Relaxed structures from a DFT study of interstitial Li in ZrSiO4 (I41/amd)

They can include metastable forms and reference structures, such as a clean host or a free molecule. Learned potentials proposed many of the starting structures, and made any amorphous part.

A periodic cell (LiO64Si16Zr16, charge +1), relaxed in r2SCAN:
97
Lattice="6.6226 -6.6226 5.988 6.6226 6.6226 5.988 -6.6226 -6.6226 5.988" pbc="T T T"
Li 1.546 0.11 2.228
O -1.209 -1.682 2.656
O 1.237 -1.636 2.683
Si -0.011 -1.674 3.749
Zr 3.349 1.688 3.764
O 3.291 -0.436 4.137
O 3.341 -2.883 4.167
O 0.004 -2.885 4.816
O -0.011 -0.43 4.793
Zr 0.007 -4.974 5.238
Si 3.306 -1.646 5.23
O 2.092 1.655 5.643
O -4.539 -4.96 5.685
O -2.082 -4.97 5.656
O 2.096 -4.972 5.662
O 4.539 -4.986 5.672
O 4.53 1.662 5.666
O 2.084 -1.655 6.3
O 4.527 -1.63 6.301
Si -3.291 -4.956 6.726
Si 3.312 -4.968 6.74
Zr -0.001 -1.66 6.74
Zr 6.617 -1.626 6.726
Si 3.3 1.656 6.735
Zr 6.586 4.926 6.71
O 6.558 -3.709 7.132
O -0.006 -6.192 7.16
O 6.631 -6.166 7.219
O -0.004 -3.748 7.162
O 6.62 0.446 7.156
O 6.633 2.878 7.159
O -3.323 -6.204 7.791
O 3.316 -6.185 7.815
O -3.285 -3.759 7.82
O 3.306 -3.742 7.806
O 3.298 0.437 7.807
O 3.303 2.878 7.803
Zr -3.215 -8.375 8.234
Zr 3.313 -8.277 8.236
Si -0.003 -4.969 8.227
Si 6.524 -4.872 8.232
Zr 3.308 -1.654 8.233
Si 6.624 1.657 8.235
O 7.839 -1.662 8.648
O -1.189 -8.281 8.654
O 1.238 -8.274 8.65
O 5.396 -1.653 8.659
O -1.224 -1.649 8.661
O 1.217 -1.644 8.657
O 7.822 -4.985 9.239
O -1.222 -4.977 9.305
O 1.208 -4.965 9.308
O 5.362 -4.904 9.333
O 5.403 1.657 9.302
O 7.846 1.659 9.303
Si 0.031 -8.276 9.729
Zr 3.28 -4.963 9.737
Si 6.621 -1.658 9.724
Si -0.002 -1.646 9.729
Zr 9.934 1.635 9.742
Zr 3.315 1.655 9.723
O 3.316 -9.502 10.152
O 3.318 -7.06 10.155
O 3.281 -2.874 10.165
O 9.929 -2.874 10.159
O 3.31 -0.429 10.164
O 9.93 -0.438 10.153
O 0.011 -9.496 10.791
O 0.008 -7.052 10.793
O -0.006 -2.876 10.797
O 6.641 -2.886 10.791
O -0.002 -0.437 10.82
O 6.626 -0.442 10.802
Zr -0.002 -11.577 11.211
Si 3.314 -8.283 11.226
Zr 0.002 -4.972 11.227
Zr 6.611 -4.967 11.24
Si 3.3 -1.651 11.234
Si 9.927 -1.651 11.226
O 2.084 -4.978 11.658
O 4.528 -4.98 11.661
O 2.091 -8.287 12.296
O 4.534 -8.284 12.299
O 4.536 -1.689 12.297
O 8.715 -1.653 12.299
O 11.15 -1.653 12.293
O 2.091 -1.63 12.329
Si 3.307 -5 12.723
Zr 6.643 -1.656 12.71
O 6.626 -6.186 13.143
O 6.625 -3.748 13.148
O 3.306 -6.206 13.801
O 3.311 -3.779 13.797
Zr 3.308 -8.283 14.215
Si 6.624 -4.969 14.22
O 5.402 -4.969 15.292
O 7.841 -4.971 15.298

A periodic cell (LiO64Si16Zr16, atomic moments summing to 0.8 μB), relaxed in r2SCAN:
97
Lattice="6.6226 -6.6226 5.988 6.6226 6.6226 5.988 -6.6226 -6.6226 5.988" pbc="T T T"
Li 1.554 0.102 2.228
O -1.221 -1.681 2.665
O 1.217 -1.644 2.68
Si -0.017 -1.677 3.748
Zr 3.353 1.685 3.76
O 3.288 -0.433 4.146
O 3.337 -2.886 4.183
O 0 -2.886 4.819
O -0.014 -0.434 4.795
Zr 0.005 -4.972 5.235
Si 3.305 -1.643 5.232
O 2.09 1.656 5.649
O -4.534 -4.955 5.684
O -2.083 -4.964 5.655
O 2.096 -4.972 5.665
O 4.539 -4.986 5.669
O 4.533 1.658 5.668
O 2.084 -1.654 6.303
O 4.526 -1.626 6.302
Si 3.314 -4.967 6.737
Si -3.29 -4.95 6.728
Zr 0 -1.655 6.739
Zr 6.615 -1.631 6.724
Si 3.303 1.654 6.732
Zr 6.59 4.923 6.714
O 6.559 -3.708 7.138
O -0.002 -6.184 7.157
O 6.63 -6.161 7.215
O -0.002 -3.746 7.163
O 6.62 0.44 7.162
O 6.622 2.865 7.157
O -3.317 -6.184 7.795
O 3.318 -6.18 7.815
O -3.286 -3.747 7.812
O 3.31 -3.742 7.801
O 3.301 0.438 7.806
O 3.305 2.872 7.802
Zr -3.224 -8.367 8.229
Zr 3.317 -8.279 8.232
Si -0.001 -4.967 8.229
Si 6.53 -4.877 8.231
Zr 3.307 -1.652 8.231
Si 6.621 1.654 8.237
O 7.834 -1.662 8.648
O -1.166 -8.282 8.656
O 1.25 -8.273 8.657
O -1.219 -1.651 8.662
O 5.395 -1.655 8.664
O 1.216 -1.647 8.656
O 7.816 -4.986 9.244
O -1.213 -4.969 9.308
O 1.216 -4.968 9.3
O 5.363 -4.903 9.328
O 5.399 1.654 9.301
O 7.84 1.654 9.306
Si 0.039 -8.279 9.731
Zr 3.285 -4.96 9.742
Si 6.622 -1.659 9.727
Si 0 -1.649 9.73
Zr 9.933 1.648 9.726
Zr 3.31 1.653 9.724
O 3.313 -9.503 10.157
O 3.316 -7.059 10.157
O 3.277 -2.87 10.161
O 9.918 -2.863 10.161
O 3.308 -0.43 10.162
O 9.92 -0.428 10.155
O 0.023 -9.5 10.794
O 0.021 -7.058 10.799
O -0.003 -2.879 10.794
O 6.644 -2.886 10.792
O -0.002 -0.437 10.814
O 6.627 -0.442 10.8
Zr 0.002 -11.581 11.214
Si 3.313 -8.281 11.226
Zr 0.004 -4.971 11.225
Zr 6.611 -4.971 11.24
Si 3.297 -1.65 11.234
Si 9.917 -1.642 11.225
O 2.089 -4.988 11.654
O 4.532 -4.989 11.656
O 2.092 -8.286 12.295
O 4.535 -8.284 12.294
O 4.542 -1.684 12.279
O 2.086 -1.629 12.319
O 8.704 -1.646 12.298
O 11.138 -1.645 12.289
Si 3.312 -5.006 12.721
Zr 6.627 -1.658 12.724
O 6.623 -6.185 13.146
O 6.625 -3.752 13.146
O 3.306 -6.217 13.794
O 3.316 -3.801 13.798
Zr 3.311 -8.281 14.22
Si 6.623 -4.969 14.22
O 5.407 -4.971 15.296
O 7.84 -4.969 15.294

A periodic cell (LiO64Si16Zr16, charge +1), relaxed in r2SCAN:
97
Lattice="6.6226 -6.6226 5.988 6.6226 6.6226 5.988 -6.6226 -6.6226 5.988" pbc="T T T"
O -1.229 -1.663 2.682
O 1.202 -1.673 2.672
Si -0.006 -1.67 3.75
Zr 3.307 1.644 3.727
O 3.293 -2.883 4.17
O 3.264 -0.436 4.184
O -0.014 -2.885 4.819
O -0.006 -0.447 4.817
Zr -0.018 -4.959 5.232
Si 3.293 -1.667 5.247
O 4.55 1.578 5.632
O -4.549 -4.977 5.657
O -2.109 -4.98 5.67
O 2.069 -4.976 5.67
O 4.514 -4.984 5.678
O 2.083 1.695 5.76
O 2.078 -1.668 6.326
O 4.519 -1.67 6.311
Si -3.334 -4.979 6.738
Si 3.29 -4.979 6.739
Zr -0.015 -1.668 6.746
Zr 6.607 -1.669 6.741
Si 3.395 1.558 6.74
Zr 6.6 4.951 6.735
O -0.007 -6.173 7.163
O 6.618 -6.203 7.172
O 6.616 -3.762 7.168
O -0.014 -3.745 7.162
O 6.61 0.417 7.164
O 6.595 2.861 7.158
O -3.338 -6.2 7.811
O 3.275 -6.202 7.814
O -3.334 -3.762 7.814
O 3.299 -3.769 7.819
O 3.355 0.387 7.835
O 3.327 2.841 7.773
Si -0.011 -4.952 8.238
Si 6.617 -4.98 8.24
Zr 3.296 -1.693 8.245
Si 6.604 1.642 8.232
Zr -3.348 -8.29 8.252
Zr 3.34 -8.245 8.265
O 1.206 -8.346 8.629
O -1.242 -8.252 8.663
O -1.242 -1.66 8.663
O 1.2 -1.662 8.665
O 5.385 -1.685 8.666
O 7.828 -1.676 8.674
O -1.234 -4.974 9.298
O 1.21 -4.968 9.306
O 5.385 -4.992 9.306
O 7.824 -4.975 9.335
O 7.821 1.648 9.308
O 5.381 1.654 9.306
Si -0.005 -8.302 9.724
Zr 3.291 -4.974 9.738
Si -0.022 -1.666 9.735
Si 6.603 -1.677 9.739
Zr 3.299 1.63 9.748
Zr 9.908 1.646 9.742
O 3.299 -9.508 10.145
O 3.299 -7.071 10.165
O 3.285 -2.895 10.167
O 9.938 -2.898 10.171
O 3.277 -0.45 10.167
O 9.894 -0.446 10.167
O -0.024 -9.52 10.798
O 0.023 -7.078 10.792
O -0.029 -2.89 10.804
O 6.596 -2.887 10.831
O -0.019 -0.445 10.808
O 6.579 -0.442 10.805
Zr -0.022 -11.604 11.239
Si 3.296 -8.3 11.235
Zr 0.013 -4.987 11.223
Zr 6.571 -5.003 11.213
Si 3.258 -1.67 11.23
Si 9.917 -1.665 11.229
O 2.085 -4.98 11.657
O 4.514 -4.975 11.655
O 2.076 -8.302 12.305
O 4.518 -8.296 12.302
O 2.051 -1.677 12.308
O 4.476 -1.658 12.306
O 8.673 -1.729 12.295
O 11.122 -1.639 12.318
Si 3.297 -4.979 12.736
Zr 6.508 -1.575 12.72
Li 8.345 -3.448 12.907
O 6.573 -6.191 13.141
O 6.579 -3.744 13.173
O 3.296 -6.2 13.804
O 3.302 -3.756 13.803
Zr 3.291 -8.291 14.224
Si 6.568 -4.997 14.235
O 5.372 -4.989 15.314
O 7.831 -4.971 15.258

A periodic cell (LiO64Si16Zr16, charge +1), relaxed in r2SCAN:
97
Lattice="6.6226 -6.6226 5.988 6.6226 6.6226 5.988 -6.6226 -6.6226 5.988" pbc="T T T"
O -1.248 -1.632 2.662
O 1.198 -1.64 2.673
Si -0.027 -1.619 3.731
Zr 3.296 1.671 3.729
O 3.303 -2.862 4.155
O 3.296 -0.424 4.155
O -0.036 -2.841 4.804
O -0.023 -0.41 4.807
Zr 0.081 -4.868 5.247
Si 3.296 -1.642 5.229
O 4.532 -4.963 5.647
O -4.533 -4.916 5.64
O -2.081 -5.037 5.66
O 2.109 -4.937 5.652
O 2.069 1.666 5.653
O 4.511 1.656 5.65
O 2.071 -1.647 6.298
O 4.509 -1.639 6.313
Si -3.322 -4.958 6.724
Si 3.328 -4.952 6.728
Zr -0.019 -1.623 6.735
Zr 6.605 -1.642 6.712
Si 3.29 1.661 6.72
Zr 6.573 4.972 6.737
O -0.001 -6.169 7.127
O 6.614 -6.174 7.149
O 6.595 -3.729 7.147
O 0.002 -3.726 7.154
O 6.613 0.437 7.157
O 6.556 2.879 7.172
O -3.351 -6.182 7.788
O 3.3 -6.177 7.79
O -3.294 -3.734 7.784
O 3.317 -3.732 7.793
O 3.282 0.454 7.811
O 3.289 2.892 7.788
Zr -3.343 -8.259 8.238
Zr 3.29 -8.254 8.213
Si -0.014 -4.961 8.219
Si 6.608 -4.951 8.219
Zr 3.283 -1.652 8.21
Si 6.585 1.651 8.236
O -1.242 -8.259 8.613
O 1.198 -8.274 8.646
O 7.844 -1.67 8.617
O -1.235 -1.635 8.647
O 1.2 -1.637 8.644
O 5.378 -1.617 8.702
O -1.238 -4.962 9.286
O 1.203 -4.97 9.292
O 5.386 -4.951 9.292
O 7.831 -4.942 9.288
O 5.374 1.58 9.333
O 7.823 1.708 9.296
Si -0.034 -8.267 9.709
Zr 3.29 -4.971 9.712
Si 6.657 -1.67 9.705
Si -0.018 -1.645 9.723
Zr 3.233 1.727 9.688
Zr 9.93 1.669 9.707
O 3.314 -9.483 10.139
O 3.288 -7.049 10.135
O 3.229 -2.89 10.125
O 9.916 -2.862 10.138
O 9.902 -0.419 10.138
O 3.222 -0.436 10.17
O -0.038 -9.489 10.779
O -0.034 -7.05 10.785
O -0.023 -2.867 10.793
O 6.638 -2.862 10.798
O -0.005 -0.426 10.798
O 6.664 -0.417 10.77
Li 4.878 -0.108 10.85
Zr -0.019 -11.58 11.219
Si 3.295 -8.26 11.213
Zr -0.021 -4.957 11.218
Zr 6.605 -4.953 11.207
Si 3.189 -1.711 11.214
Si 9.911 -1.641 11.206
O 2.066 -4.953 11.644
O 4.509 -4.951 11.63
O 4.508 -1.562 12.172
O 2.071 -8.272 12.273
O 4.517 -8.258 12.282
O 2.039 -1.703 12.329
O 8.695 -1.642 12.288
O 11.125 -1.638 12.285
Si 3.292 -4.95 12.707
Zr 6.631 -1.657 12.72
O 6.602 -6.169 13.134
O 6.587 -3.73 13.136
O 3.29 -6.168 13.784
O 3.321 -3.72 13.771
Zr 3.306 -8.266 14.199
Si 6.585 -4.952 14.203
O 5.377 -4.962 15.281
O 7.805 -4.943 15.275

A periodic cell (LiO168Si42Zr42, charge +1), relaxed in r2SCAN:
253
Lattice="-13.2452 0 5.988 -6.6226 -13.2452 0 3.3113 3.3113 14.9701" pbc="T T T"
O -4.531 -8.279 0.326
Si -3.31 -4.962 0.746
O -6.683 -10.33 1.147
O -6.616 -12.788 1.231
O -9.934 -12.806 1.825
O -3.31 -6.182 1.819
O -3.31 -3.742 1.819
Si -6.716 -11.496 2.244
Si -6.622 -4.954 2.248
Zr -3.326 -1.654 2.246
O -7.844 -8.268 2.671
O -5.404 -8.278 2.665
O -5.407 -1.651 2.672
O -1.215 -1.681 2.653
O -12.038 -11.589 3.318
O -7.881 -11.53 3.343
O -7.841 -4.959 3.32
O -5.401 -4.962 3.318
Si -6.622 -8.273 3.74
Zr -9.934 -4.969 3.74
Zr -3.311 -4.961 3.741
Si -6.626 -1.655 3.744
Zr -9.968 -11.582 3.751
O -9.944 -9.497 4.167
O -9.937 -7.059 4.169
O -3.312 -7.05 4.164
O -9.952 -2.874 4.181
O -3.305 -2.871 4.163
O -3.303 -0.433 4.164
O -13.247 -9.503 4.817
O -6.611 -9.503 4.806
O -13.247 -7.065 4.816
O -6.621 -7.059 4.817
O -6.616 -2.875 4.816
O -6.623 -0.437 4.82
O -0.009 -0.429 4.789
Zr -13.246 -11.59 5.237
Si -9.937 -8.28 5.24
Zr -13.245 -4.986 5.231
Zr -6.618 -4.968 5.239
Si -3.299 -1.653 5.236
Zr -6.639 -11.584 5.258
Si -9.943 -1.654 5.253
O -17.787 -11.577 5.691
O -15.334 -11.589 5.664
O -11.16 -11.595 5.668
O -8.719 -11.593 5.672
O -11.155 -4.981 5.667
O -8.713 -4.98 5.664
O -4.528 -4.963 5.663
O -2.09 -4.966 5.661
O -15.338 -8.279 6.315
O -11.155 -8.283 6.315
O -8.714 -8.287 6.309
O -4.533 -8.268 6.313
O -8.709 -1.681 6.319
O -4.518 -1.655 6.308
O -2.079 -1.655 6.306
O -11.155 -1.636 6.345
Si -16.542 -11.571 6.735
Si -9.939 -11.596 6.74
Zr -13.245 -8.285 6.737
Zr -6.625 -8.275 6.738
Si -9.932 -5.002 6.731
Si -3.309 -4.966 6.736
Zr -13.29 -1.706 6.708
Zr -6.592 -1.661 6.725
O -13.246 -10.377 7.164
O -6.622 -10.373 7.156
O -13.246 -6.194 7.159
O -6.623 -6.186 7.16
O -13.236 -3.755 7.161
O -6.622 -3.746 7.162
O -6.624 0.429 7.165
O 0.006 0.437 7.152
O -16.532 -10.372 7.826
O -9.94 -10.378 7.812
O -9.933 -6.208 7.813
O -3.311 -6.185 7.808
O -9.928 -3.78 7.807
O -3.306 -3.746 7.807
O -9.953 0.426 7.799
O -3.313 0.43 7.811
Si -13.236 -11.596 8.235
Zr -16.557 -8.262 8.231
Zr -9.934 -8.294 8.236
Zr -3.313 -8.274 8.235
Si -13.242 -4.98 8.235
Si -6.621 -4.968 8.234
Zr -9.833 -1.756 8.234
Zr -3.292 -1.66 8.235
Li -11.7 0.111 8.22
Si 0.002 1.654 8.232
O -14.467 -8.281 8.659
O -12.027 -8.286 8.659
O -7.843 -8.282 8.657
O -5.405 -8.278 8.657
O -7.808 -1.662 8.66
O -5.38 -1.656 8.653
O -1.208 -1.655 8.655
O -12.012 -1.632 8.667
O -18.668 -11.603 9.244
O -14.46 -11.599 9.309
O -12.022 -11.593 9.31
O -14.461 -4.971 9.305
O -12.02 -4.972 9.304
O -7.843 -4.967 9.305
O -5.402 -4.968 9.306
O -1.218 1.653 9.302
O 1.22 1.656 9.304
Si -13.246 -8.284 9.732
Si -6.624 -8.279 9.73
Zr -9.929 -4.999 9.743
Zr -3.308 -4.965 9.727
Si -13.259 -1.673 9.732
Si -6.585 -1.657 9.736
Si 0.011 -1.656 9.728
Zr -3.305 1.65 9.734
Zr -16.509 -11.545 9.759
O -9.906 -2.881 10.148
O -9.946 -0.436 10.124
O -16.558 -9.484 10.162
O -9.935 -9.506 10.158
O -9.935 -7.07 10.159
O -3.312 -7.057 10.158
O -3.303 -2.875 10.155
O -3.303 -0.437 10.155
O -13.25 -9.504 10.804
O -6.623 -9.498 10.803
O -13.243 -7.063 10.803
O -6.624 -7.06 10.803
O -13.24 -2.883 10.802
O -6.607 -2.875 10.803
O -6.607 -0.435 10.801
O 0.008 -0.437 10.801
Si -16.558 -8.26 11.233
Si -9.937 -8.289 11.232
Si -3.314 -8.277 11.228
Zr -13.244 -4.979 11.232
Zr -6.619 -4.97 11.228
Si -3.305 -1.656 11.228
Si -9.93 -1.647 11.215
Zr -6.606 1.655 11.239
Zr -0.002 1.655 11.225
O -17.774 -11.584 11.629
O -11.149 -4.97 11.648
O -4.529 -4.96 11.649
O -2.09 -4.959 11.649
O -15.338 -11.583 11.651
O -8.712 -4.975 11.651
O -4.528 1.656 11.654
O -2.089 1.657 11.653
O 2.09 1.664 11.657
O -15.338 -8.27 12.301
O -11.157 -8.284 12.302
O -8.717 -8.282 12.302
O -4.532 -8.278 12.304
O -11.152 -1.655 12.283
O -4.527 -1.652 12.299
O -2.088 -1.653 12.302
O -8.711 -1.64 12.288
Si -16.565 -11.585 12.722
Zr -13.246 -8.279 12.729
Zr -6.63 -8.277 12.722
Si -9.932 -4.968 12.725
Si -3.309 -4.956 12.719
Zr -13.238 -1.661 12.73
Zr -6.617 -1.656 12.728
Zr 0.002 -1.657 12.722
Si -3.307 1.66 12.726
O -6.631 -10.368 13.148
O -13.243 -6.188 13.148
O -13.24 -3.748 13.147
O -6.628 -3.746 13.145
O -6.623 0.438 13.149
O -0.007 0.436 13.148
O -13.246 -10.371 13.151
O -6.619 -6.187 13.151
O -16.565 -10.367 13.793
O -9.935 -10.367 13.798
O -9.934 -6.185 13.799
O -3.309 -6.179 13.787
O -9.931 -3.743 13.79
O -3.31 -3.739 13.795
O -9.942 0.439 13.79
O -3.312 0.441 13.798
Zr -9.94 -8.275 14.223
Zr -3.321 -8.259 14.202
Si -13.243 -4.967 14.22
Si -6.625 -4.963 14.22
Zr -9.928 -1.654 14.22
Zr -3.31 -1.645 14.221
Si -6.627 1.655 14.225
Si -0.018 1.657 14.216
O -14.467 -8.281 14.649
O -7.844 -8.278 14.644
O -12.017 -1.654 14.639
O -7.841 -1.651 14.643
O -5.402 -1.651 14.647
O -1.218 -1.652 14.645
O -12.03 -8.28 14.651
O -5.401 -8.288 14.653
O -14.463 -4.967 15.292
O -12.024 -4.967 15.293
O -7.844 -4.964 15.293
O -5.406 -4.955 15.292
O -7.848 1.656 15.295
O -5.409 1.657 15.299
O -1.228 1.66 15.297
O 1.206 1.657 15.288
Si -13.249 -8.28 15.723
Si -6.63 -8.277 15.719
Zr -9.934 -4.963 15.72
Zr -3.317 -4.93 15.707
Si -6.622 -1.651 15.719
Zr -9.936 1.658 15.719
Zr -3.322 1.662 15.72
O -16.559 -9.496 16.145
O -9.94 -9.495 16.145
O -9.939 -7.056 16.144
O -9.931 -2.872 16.139
O -3.31 -2.861 16.144
O -9.932 -0.432 16.143
O -3.311 -0.425 16.145
O -13.251 -9.499 16.799
O -13.25 -7.06 16.795
O -6.633 -7.056 16.789
O -13.239 -2.874 16.789
O -6.623 -2.87 16.792
O -6.626 -0.432 16.795
Si -9.947 -8.275 17.215
Zr -13.244 -4.966 17.212
Zr -6.627 -4.961 17.215
Si -9.932 -1.654 17.213
Zr -6.628 1.656 17.22
O -11.155 -4.97 17.642
O -8.716 -4.968 17.641
O -8.718 1.666 17.649
O -4.538 1.656 17.648
O -15.343 -8.28 18.297
O -11.163 -8.279 18.29
O -11.15 -1.658 18.288
O -8.715 -1.656 18.29
Zr -13.249 -8.275 18.707
Si -9.935 -4.973 18.712
Si -9.938 1.664 18.717
O -13.248 -6.189 19.141
O -13.244 -3.748 19.137
O -6.625 2.88 19.155
O -9.941 0.436 19.787
O -9.941 2.874 19.808
Si -13.246 -4.966 20.21
O -12.021 -1.652 20.635

A periodic cell (LiO64Si16Zr16, charge +1), relaxed in r2SCAN:
97
Lattice="6.6226 -6.6226 5.988 6.6226 6.6226 5.988 -6.6226 -6.6226 5.988" pbc="T T T"
O -1.222 -1.654 2.658
O 1.223 -1.67 2.671
Si -0.002 -1.65 3.728
Zr 3.318 1.642 3.723
O 3.332 -2.888 4.154
O 3.324 -0.453 4.156
O -0.019 -2.875 4.799
O 0.006 -0.442 4.805
Si 3.323 -1.67 5.231
Zr 0.105 -4.894 5.251
O -2.068 -5.094 5.632
O 4.554 -4.99 5.645
O -4.515 -4.948 5.637
O 2.091 1.645 5.647
O 4.534 1.629 5.649
O 2.131 -4.959 5.652
O 2.092 -1.679 6.292
O 4.536 -1.664 6.317
Si -3.296 -4.996 6.713
Si 3.351 -4.976 6.725
Zr 6.635 -1.669 6.705
Zr 0.001 -1.646 6.732
Si 3.311 1.637 6.714
Zr 6.604 4.946 6.737
O 0.028 -6.194 7.132
O 6.639 -6.198 7.145
O 0.015 -3.755 7.149
O 6.61 -3.752 7.151
O 6.647 0.41 7.152
O 6.569 2.851 7.176
O -3.33 -6.212 7.788
O 3.32 -6.199 7.789
O -3.262 -3.767 7.769
O 3.341 -3.761 7.794
O 3.292 0.429 7.803
O 3.317 2.864 7.788
Zr -3.318 -8.289 8.236
Zr 3.319 -8.277 8.213
Si 0.009 -4.985 8.22
Si 6.63 -4.978 8.217
Zr 3.298 -1.679 8.204
Si 6.609 1.62 8.235
O -1.215 -8.283 8.615
O 1.224 -8.301 8.645
O -1.214 -1.664 8.646
O 1.219 -1.672 8.639
O 7.863 -1.711 8.612
O 5.397 -1.609 8.728
O -1.215 -4.989 9.284
O 1.228 -4.986 9.29
O 5.411 -4.981 9.291
O 7.853 -4.972 9.285
O 5.394 1.522 9.329
O 7.842 1.684 9.299
Si -0.006 -8.292 9.709
Zr 3.316 -4.994 9.719
Si 0.004 -1.671 9.721
Si 6.69 -1.699 9.711
Zr 9.952 1.641 9.703
Zr 3.237 1.709 9.68
O 3.339 -9.508 10.139
O 3.311 -7.073 10.132
O 3.265 -2.909 10.125
O 9.941 -2.888 10.131
O 9.921 -0.448 10.137
O 3.222 -0.461 10.151
Li 4.935 -0.122 10.688
O -0.014 -9.513 10.779
O -0.007 -7.073 10.782
O 0.001 -2.89 10.795
O 6.663 -2.895 10.795
O 0.018 -0.452 10.793
O 6.718 -0.448 10.779
Zr 0.001 -11.605 11.219
Si 3.32 -8.282 11.21
Zr 0.003 -4.981 11.215
Zr 6.624 -4.984 11.208
Si 3.227 -1.722 11.209
Si 9.936 -1.67 11.204
O 2.087 -4.973 11.643
O 4.531 -4.982 11.631
O 4.541 -1.579 12.17
O 2.095 -8.296 12.268
O 4.54 -8.281 12.28
O 2.071 -1.725 12.319
O 8.725 -1.677 12.291
O 11.152 -1.664 12.281
Si 3.314 -4.978 12.706
Zr 6.654 -1.684 12.716
O 6.624 -6.196 13.134
O 6.603 -3.755 13.132
O 3.306 -6.194 13.783
O 3.343 -3.747 13.769
Zr 3.331 -8.294 14.19
Si 6.601 -4.976 14.198
O 5.398 -4.989 15.279
O 7.822 -4.96 15.269

A periodic cell (LiO64Si16Zr16, charge +1), relaxed in HSE06:
97
Lattice="6.6226 -6.6226 5.988 6.6226 6.6226 5.988 -6.6226 -6.6226 5.988" pbc="T T T"
Li 1.543 0.113 2.229
O -1.205 -1.681 2.649
O 1.231 -1.629 2.676
Si -0.012 -1.671 3.747
Zr 3.361 1.693 3.772
O 3.293 -0.442 4.131
O 3.34 -2.876 4.161
O 0.004 -2.878 4.819
O -0.01 -0.433 4.796
Zr 0.004 -4.973 5.235
Si 3.308 -1.645 5.231
O 2.096 1.656 5.637
O -4.536 -4.96 5.683
O -2.09 -4.97 5.656
O 2.1 -4.971 5.658
O 4.534 -4.985 5.666
O 4.528 1.661 5.663
O 2.089 -1.655 6.302
O 4.525 -1.629 6.305
Si -3.295 -4.956 6.729
Si 3.312 -4.967 6.739
Zr -0.001 -1.655 6.741
Zr 6.617 -1.631 6.727
Si 3.301 1.656 6.734
Zr 6.583 4.917 6.704
O 6.562 -3.717 7.131
O -0.004 -6.186 7.155
O 6.634 -6.166 7.212
O -0.002 -3.753 7.156
O 6.62 0.448 7.152
O 6.631 2.87 7.155
O -3.332 -6.198 7.801
O 3.316 -6.18 7.819
O -3.288 -3.762 7.826
O 3.307 -3.746 7.809
O 3.3 0.442 7.81
O 3.303 2.873 7.806
Zr -3.209 -8.383 8.23
Zr 3.311 -8.278 8.24
Si -0.001 -4.969 8.228
Si 6.532 -4.879 8.231
Zr 3.306 -1.653 8.231
Si 6.623 1.655 8.237
O -1.187 -8.281 8.649
O 1.232 -8.273 8.648
O 7.835 -1.662 8.644
O -1.22 -1.651 8.657
O 5.4 -1.653 8.655
O 1.212 -1.647 8.652
O 7.821 -4.987 9.248
O -1.217 -4.976 9.309
O 1.208 -4.966 9.31
O 5.372 -4.906 9.333
O 5.405 1.656 9.306
O 7.842 1.658 9.309
Si 0.028 -8.276 9.73
Zr 3.286 -4.962 9.739
Si 6.622 -1.657 9.724
Si -0.002 -1.648 9.728
Zr 9.934 1.632 9.74
Zr 3.31 1.655 9.723
O 3.315 -9.499 10.149
O 9.928 -0.443 10.148
O 3.317 -7.064 10.151
O 3.282 -2.868 10.16
O 9.929 -2.868 10.153
O 3.31 -0.435 10.161
O 0.011 -9.492 10.797
O 0.009 -7.058 10.8
O -0.007 -2.873 10.801
O 6.641 -2.881 10.796
O -0.004 -0.444 10.825
O 6.625 -0.446 10.807
Zr -0.002 -11.577 11.204
Si 3.314 -8.282 11.226
Zr 0.005 -4.973 11.223
Zr 6.605 -4.968 11.249
Si 3.299 -1.652 11.235
Si 9.926 -1.651 11.226
O 2.088 -4.978 11.652
O 4.523 -4.979 11.655
O 2.095 -8.286 12.3
O 4.53 -8.285 12.302
O 4.532 -1.685 12.302
O 8.719 -1.652 12.304
O 11.144 -1.654 12.298
O 2.093 -1.632 12.334
Si 3.308 -4.996 12.722
Zr 6.644 -1.657 12.71
O 6.624 -6.18 13.139
O 6.624 -3.751 13.144
O 3.304 -6.2 13.804
O 3.311 -3.78 13.803
Zr 3.31 -8.277 14.212
Si 6.623 -4.969 14.22
O 5.405 -4.968 15.296
O 7.835 -4.969 15.302
